Tetragonal Sr2CaAsBr3 from first principles

Sr2CaAsBr3 was modelled from Ca3AsBr3 (Pm-3m) by replacing 66.7% of the Ca by Sr in an ordered pattern.

r2SCAN: meta-GGA DFT (VASP), gave the structure
PBEsol: plane-wave DFT (Quantum ESPRESSO), relaxed for itself
PET-OMat-S: machine-learned potential, relaxed for itself

Computing times, on virtual CPUs of a shared Intel Xeon server
Method | k-points | One run
r2SCAN (VASP) | 4×4×4 | not given
r2SCAN (GPAW) | 4×4×4 | 4.5 min on 2 CPUs
PBEsol (Quantum ESPRESSO) | 4×4×4 | not given
LAK (VASP) | 4×4×4 | not given
PET-OMat-S | n/a | under 1 s on 1 CPU
One run is the wall time to compute the 7-atom cell from scratch, at fixed geometry with those k-points, plus any analysis of its bands, orbitals and charges, which differs between methods.

The formation energy's elemental references include the Br2 molecule.

Tetragonal, P4/mmm (No. 123), with a = 6.194 Å, c = 6.091 Å
Sr 2f (0, 1/2, 0)
Ca 1b (0, 0, 1/2)
As 1a (0, 0, 0)
Br 2e (0, 1/2, 1/2), 1c (1/2, 1/2, 0)

Sr has 2 As at 3.10 and 4 Br at 3.05 to 3.10 Å; Ca has 2 As at 3.05 and 4 Br at 3.10 Å.

At 0 K, PBEsol finds no imaginary vibration at the zone centre. Its r2SCAN energy of mixing from Ca3AsBr3 and Sr3AsBr3 in the Pm-3m structure is +17 meV/atom.

Property | Method and value
Band gap (eV) | r2SCAN gives 1.80, PBEsol gives 1.30
Formation energy (eV/atom) | r2SCAN gives −2.154, PBEsol gives −1.915, PET-OMat-S gives −1.894
Volume per atom (Å³) | r2SCAN gives 33.39, PBEsol gives 32.15, PET-OMat-S gives 33.98
Bulk modulus (GPa) | r2SCAN gives 34, PBEsol gives 34, PET-OMat-S gives 33
Harmonic-mean electron mass (m_e) | r2SCAN gives 0.419, PBEsol gives 0.381
Harmonic-mean hole mass (m_e) | r2SCAN gives 0.40, PBEsol gives 0.32
Shear modulus (GPa) | r2SCAN gives 22, PBEsol gives 21, PET-OMat-S gives 20
Debye temperature from elasticity (K) | r2SCAN gives 248, PBEsol gives 242, PET-OMat-S gives 237

In r2SCAN the gap is direct; the valence edge is mainly As p; the conduction edge is mainly Sr d and Ca d.